Relaxed structures: LaCoPdSb2

In LaCoPdSb2, one Co atom in 6 was replaced by Mn, Fe or Ni. All runs used one cell of 30 atoms, in which the atoms and the lattice relaxed.

LaCoPdSb2 (Cmme), relaxed in r2SCAN:
{"group": "Cmme", "cell": {"a": 6.438, "b": 6.453, "c": 10.13}, "sites": [["Co", "4g", 0, 0.25, 0.3918], ["La", "4g", 0, 0.25, 0.7488], ["Pd", "4a", 0.25, 0, 0], ["Sb", "4b", 0.25, 0, 0.5], ["Sb", "4g", 0, 0.25, 0.1464]]}

LaCoPdSb2 (Cmme), relaxed in PBEsol:
{"group": "Cmme", "cell": {"a": 6.363, "b": 6.38, "c": 10.05}, "sites": [["Co", "4g", 0, 0.25, 0.3906], ["La", "4g", 0, 0.25, 0.748], ["Pd", "4a", 0.25, 0, 0], ["Sb", "4b", 0.25, 0, 0.5], ["Sb", "4g", 0, 0.25, 0.146]]}

LaCoPdSb2 (Cmme), relaxed in HSE06:
{"group": "Cmme", "cell": {"a": 6.425, "b": 6.436, "c": 10.032}, "sites": [["Co", "4g", 0, 0.25, 0.3949], ["La", "4g", 0, 0.25, 0.7484], ["Pd", "4a", 0.25, 0, 0], ["Sb", "4b", 0.25, 0, 0.5], ["Sb", "4g", 0, 0.25, 0.1477]]}

Mn substituting for Co in LaCoPdSb2 (Cmme), 1 in 6, spin-polarized, relaxed in r2SCAN (doubtful):
{"group": "Cmm2", "cell": {"a": 6.499, "b": 19.548, "c": 10.126}, "sites": [["Co", "2a", 0, 0, 0.3903], ["Co", "4e", 0, 0.1684, 0.6075], ["Co", "4e", 0, 0.3317, 0.3907], ["La", "2a", 0, 0, 0.7516], ["La", "2b", 0, 0.5, 0.2476], ["La", "4e", 0, 0.1677, 0.2472], ["La", "4e", 0, 0.3331, 0.75], ["Mn", "2b", 0, 0.5, 0.6169], ["Pd", "4c", 0.25, 0.25, 0.999], ["Pd", "8f", 0.2396, 0.0869, 0.0026], ["Sb", "2a", 0, 0, 0.1452], ["Sb", "2b", 0, 0.5, 0.8733], ["Sb", "4c", 0.25, 0.25, 0.4995], ["Sb", "4e", 0, 0.1688, 0.8521], ["Sb", "4e", 0, 0.3331, 0.145], ["Sb", "8f", 0.2429, 0.0868, 0.4958]]}

Mn substituting for Co in LaCoPdSb2 (Cmme), 1 in 6, spin-polarized, relaxed in PBEsol:
{"group": "Cmm2", "cell": {"a": 6.398, "b": 19.238, "c": 10.038}, "sites": [["Co", "2a", 0, 0, 0.3902], ["Co", "4e", 0, 0.1675, 0.6084], ["Co", "4e", 0, 0.3322, 0.3901], ["La", "2a", 0, 0, 0.7488], ["La", "2b", 0, 0.5, 0.251], ["La", "4e", 0, 0.1672, 0.2507], ["La", "4e", 0, 0.3332, 0.7488], ["Mn", "2b", 0, 0.5, 0.6133], ["Pd", "4c", 0.25, 0.25, 0.9996], ["Pd", "8f", 0.2449, 0.085, 0.0016], ["Sb", "2a", 0, 0, 0.1461], ["Sb", "2b", 0, 0.5, 0.8633], ["Sb", "4c", 0.25, 0.25, 0.5002], ["Sb", "4e", 0, 0.1677, 0.8529], ["Sb", "4e", 0, 0.3332, 0.1453], ["Sb", "8f", 0.2465, 0.085, 0.4973]]}

Fe substituting for Co in LaCoPdSb2 (Cmme), 1 in 6, relaxed in r2SCAN:
{"group": "Cmm2", "cell": {"a": 6.44, "b": 19.374, "c": 10.132}, "sites": [["Co", "2a", 0, 0, 0.6096], ["Co", "4e", 0, 0.1671, 0.3922], ["Co", "4e", 0, 0.3327, 0.6085], ["Fe", "2b", 0, 0.5, 0.3896], ["La", "2a", 0, 0, 0.2513], ["La", "2b", 0, 0.5, 0.7488], ["La", "4e", 0, 0.1664, 0.7484], ["La", "4e", 0, 0.3334, 0.2512], ["Pd", "4c", 0.25, 0.25, 0.0003], ["Pd", "8f", 0.2491, 0.4165, 0.9996], ["Sb", "2a", 0, 0, 0.8543], ["Sb", "2b", 0, 0.5, 0.1464], ["Sb", "4c", 0.25, 0.25, 0.4998], ["Sb", "4e", 0, 0.1664, 0.147], ["Sb", "4e", 0, 0.3332, 0.8533], ["Sb", "8f", 0.2497, 0.4169, 0.5001]]}

Fe substituting for Co in LaCoPdSb2 (Cmme), 1 in 6, relaxed in PBEsol:
{"group": "Cmm2", "cell": {"a": 6.368, "b": 19.15, "c": 10.05}, "sites": [["Co", "2a", 0, 0, 0.3892], ["Co", "4e", 0, 0.1669, 0.6091], ["Co", "4e", 0, 0.3327, 0.3905], ["Fe", "2b", 0, 0.5, 0.6109], ["La", "2a", 0, 0, 0.7478], ["La", "2b", 0, 0.5, 0.252], ["La", "4e", 0, 0.1664, 0.2527], ["La", "4e", 0, 0.3334, 0.7479], ["Pd", "4c", 0.25, 0.25, 0.9997], ["Pd", "8f", 0.2492, 0.4164, 0.0004], ["Sb", "2a", 0, 0, 0.1451], ["Sb", "2b", 0, 0.5, 0.8541], ["Sb", "4c", 0.25, 0.25, 0.5004], ["Sb", "4e", 0, 0.1664, 0.8536], ["Sb", "4e", 0, 0.3331, 0.1463], ["Sb", "8f", 0.2497, 0.4169, 0.4998]]}

Ni substituting for Co in LaCoPdSb2 (Cmme), 1 in 6, relaxed in r2SCAN:
{"group": "Cmm2", "cell": {"a": 6.449, "b": 19.353, "c": 10.142}, "sites": [["Co", "2a", 0, 0, 0.3921], ["Co", "4e", 0, 0.1668, 0.6081], ["Co", "4e", 0, 0.3337, 0.3917], ["La", "2a", 0, 0, 0.7488], ["La", "2b", 0, 0.5, 0.2499], ["La", "4e", 0, 0.167, 0.25], ["La", "4e", 0, 0.3338, 0.7484], ["Ni", "2b", 0, 0.5, 0.6111], ["Pd", "4c", 0.25, 0.25, 0], ["Pd", "8f", 0.2466, 0.0841, 0.0003], ["Sb", "2a", 0, 0, 0.1467], ["Sb", "2b", 0, 0.5, 0.8588], ["Sb", "4c", 0.25, 0.25, 0.4995], ["Sb", "4e", 0, 0.1676, 0.8533], ["Sb", "4e", 0, 0.3335, 0.146], ["Sb", "8f", 0.2481, 0.084, 0.4994]]}

Ni substituting for Co in LaCoPdSb2 (Cmme), 1 in 6, relaxed in PBEsol:
{"group": "Cmm2", "cell": {"a": 6.376, "b": 19.151, "c": 10.057}, "sites": [["Co", "2a", 0, 0, 0.3908], ["Co", "4e", 0, 0.167, 0.6093], ["Co", "4e", 0, 0.3337, 0.3903], ["La", "2a", 0, 0, 0.7478], ["La", "2b", 0, 0.5, 0.2513], ["La", "4e", 0, 0.167, 0.2509], ["La", "4e", 0, 0.3337, 0.7474], ["Ni", "2b", 0, 0.5, 0.6131], ["Pd", "4c", 0.25, 0.25, 0], ["Pd", "8f", 0.2469, 0.0841, 0.0002], ["Sb", "2a", 0, 0, 0.1461], ["Sb", "2b", 0, 0.5, 0.8595], ["Sb", "4c", 0.25, 0.25, 0.4993], ["Sb", "4e", 0, 0.1675, 0.8536], ["Sb", "4e", 0, 0.3334, 0.1455], ["Sb", "8f", 0.2482, 0.084, 0.4995]]}

Ni substituting for Co in LaCoPdSb2 (Cmme), 1 in 6, relaxed in HSE06:
{"group": "Cmm2", "cell": {"a": 6.437, "b": 19.3, "c": 10.045}, "sites": [["Co", "2a", 0, 0, 0.395], ["Co", "4e", 0, 0.1664, 0.6055], ["Co", "4e", 0, 0.3337, 0.3949], ["La", "2a", 0, 0, 0.7483], ["La", "2b", 0, 0.5, 0.25], ["La", "4e", 0, 0.1671, 0.2505], ["La", "4e", 0, 0.3337, 0.7482], ["Ni", "2b", 0, 0.5, 0.6076], ["Pd", "4c", 0.25, 0.25, 0.0001], ["Pd", "8f", 0.2469, 0.084, 0.0005], ["Sb", "2a", 0, 0, 0.1476], ["Sb", "2b", 0, 0.5, 0.858], ["Sb", "4c", 0.25, 0.25, 0.4999], ["Sb", "4e", 0, 0.1674, 0.8529], ["Sb", "4e", 0, 0.3334, 0.1469], ["Sb", "8f", 0.2483, 0.084, 0.4985]]}
